Relaxed structures: Sc2ZrPd3

In Sc2ZrPd3, every Pd atom was replaced by Cu, Zn or Ag. Each began in the structure of Sc2ZrPd3, and the atoms and the lattice relaxed within its symmetry.

Sc2ZrPd3 (P4/mmm), relaxed in LDA (VASP):
{"group": "P4/mmm", "cell": {"a": 3.19, "c": 10.054}, "sites": [["Pd", "1d", 0.5, 0.5, 0.5], ["Pd", "2h", 0.5, 0.5, 0.1802], ["Sc", "2g", 0, 0, 0.3371], ["Zr", "1a", 0, 0, 0]]}

Sc2ZrPd3 (P4/mmm), relaxed in r2SCAN+SOC (our DFT code):
{"group": "P4/mmm", "cell": {"a": 3.255, "c": 10.199}, "sites": [["Pd", "1d", 0.5, 0.5, 0.5], ["Pd", "2h", 0.5, 0.5, 0.1779], ["Sc", "2g", 0, 0, 0.3371], ["Zr", "1a", 0, 0, 0]]}

Sc2ZrCu3 (P4/mmm), relaxed in PBEsol (our DFT code):
{"group": "P4/mmm", "cell": {"a": 3.186, "c": 9.805}, "sites": [["Cu", "1d", 0.5, 0.5, 0.5], ["Cu", "2h", 0.5, 0.5, 0.1712], ["Sc", "2g", 0, 0, 0.3358], ["Zr", "1a", 0, 0, 0]]}

Sc2ZrCu3 (P4/mmm), relaxed in LDA (VASP):
{"group": "P4/mmm", "cell": {"a": 3.15, "c": 9.708}, "sites": [["Cu", "1d", 0.5, 0.5, 0.5], ["Cu", "2h", 0.5, 0.5, 0.1729], ["Sc", "2g", 0, 0, 0.3363], ["Zr", "1a", 0, 0, 0]]}

Sc2ZrCu3 (P4/mmm), relaxed in r2SCAN+SOC (our DFT code):
{"group": "P4/mmm", "cell": {"a": 3.216, "c": 9.894}, "sites": [["Cu", "1d", 0.5, 0.5, 0.5], ["Cu", "2h", 0.5, 0.5, 0.1702], ["Sc", "2g", 0, 0, 0.3357], ["Zr", "1a", 0, 0, 0]]}

Sc2ZrZn3 (P4/mmm), relaxed in PBEsol (our DFT code):
{"group": "P4/mmm", "cell": {"a": 3.292, "c": 9.915}, "sites": [["Sc", "2g", 0, 0, 0.3324], ["Zn", "1d", 0.5, 0.5, 0.5], ["Zn", "2h", 0.5, 0.5, 0.1689], ["Zr", "1a", 0, 0, 0]]}

Sc2ZrZn3 (P4/mmm), relaxed in LDA (VASP):
{"group": "P4/mmm", "cell": {"a": 3.256, "c": 9.804}, "sites": [["Sc", "2g", 0, 0, 0.3326], ["Zn", "1d", 0.5, 0.5, 0.5], ["Zn", "2h", 0.5, 0.5, 0.17], ["Zr", "1a", 0, 0, 0]]}

Sc2ZrZn3 (P4/mmm), relaxed in r2SCAN+SOC (our DFT code):
{"group": "P4/mmm", "cell": {"a": 3.319, "c": 10.027}, "sites": [["Sc", "2g", 0, 0, 0.3328], ["Zn", "1d", 0.5, 0.5, 0.5], ["Zn", "2h", 0.5, 0.5, 0.1686], ["Zr", "1a", 0, 0, 0]]}

Sc2ZrAg3 (P4/mmm), relaxed in PBEsol (our DFT code):
{"group": "P4/mmm", "cell": {"a": 3.314, "c": 10.553}, "sites": [["Ag", "1d", 0.5, 0.5, 0.5], ["Ag", "2h", 0.5, 0.5, 0.1741], ["Sc", "2g", 0, 0, 0.3358], ["Zr", "1a", 0, 0, 0]]}

Sc2ZrAg3 (P4/mmm), relaxed in LDA (VASP):
{"group": "P4/mmm", "cell": {"a": 3.271, "c": 10.47}, "sites": [["Ag", "1d", 0.5, 0.5, 0.5], ["Ag", "2h", 0.5, 0.5, 0.1751], ["Sc", "2g", 0, 0, 0.3362], ["Zr", "1a", 0, 0, 0]]}

Sc2ZrAg3 (P4/mmm), relaxed in r2SCAN+SOC (our DFT code):
{"group": "P4/mmm", "cell": {"a": 3.35, "c": 10.647}, "sites": [["Ag", "1d", 0.5, 0.5, 0.5], ["Ag", "2h", 0.5, 0.5, 0.1746], ["Sc", "2g", 0, 0, 0.3361], ["Zr", "1a", 0, 0, 0]]}

Sc2ZrAg3 (P4/mmm), held on the lattice of Sc2ZrPd3, relaxed in r2SCAN (our DFT code):
{"group": "P4/mmm", "cell": {"a": 3.253, "c": 10.21}, "sites": [["Ag", "1d", 0.5, 0.5, 0.5], ["Ag", "2h", 0.5, 0.5, 0.1769], ["Sc", "2g", 0, 0, 0.3364], ["Zr", "1a", 0, 0, 0]]}

Sc2ZrAg3 (P4/mmm), held on the lattice of Sc2ZrPd3, relaxed in PBEsol (our DFT code):
{"group": "P4/mmm", "cell": {"a": 3.223, "c": 10.127}, "sites": [["Ag", "1d", 0.5, 0.5, 0.5], ["Ag", "2h", 0.5, 0.5, 0.1764], ["Sc", "2g", 0, 0, 0.3362], ["Zr", "1a", 0, 0, 0]]}

Sc2ZrAg3 (P4/mmm), held on the lattice of Sc2ZrPd3, relaxed in LDA (VASP):
{"group": "P4/mmm", "cell": {"a": 3.191, "c": 10.051}, "sites": [["Ag", "1d", 0.5, 0.5, 0.5], ["Ag", "2h", 0.5, 0.5, 0.1771], ["Sc", "2g", 0, 0, 0.3366], ["Zr", "1a", 0, 0, 0]]}

Sc2ZrAg3 (P4/mmm), held on the lattice of Sc2ZrPd3, relaxed in r2SCAN+SOC (our DFT code):
{"group": "P4/mmm", "cell": {"a": 3.255, "c": 10.2}, "sites": [["Ag", "1d", 0.5, 0.5, 0.5], ["Ag", "2h", 0.5, 0.5, 0.1769], ["Sc", "2g", 0, 0, 0.3364], ["Zr", "1a", 0, 0, 0]]}
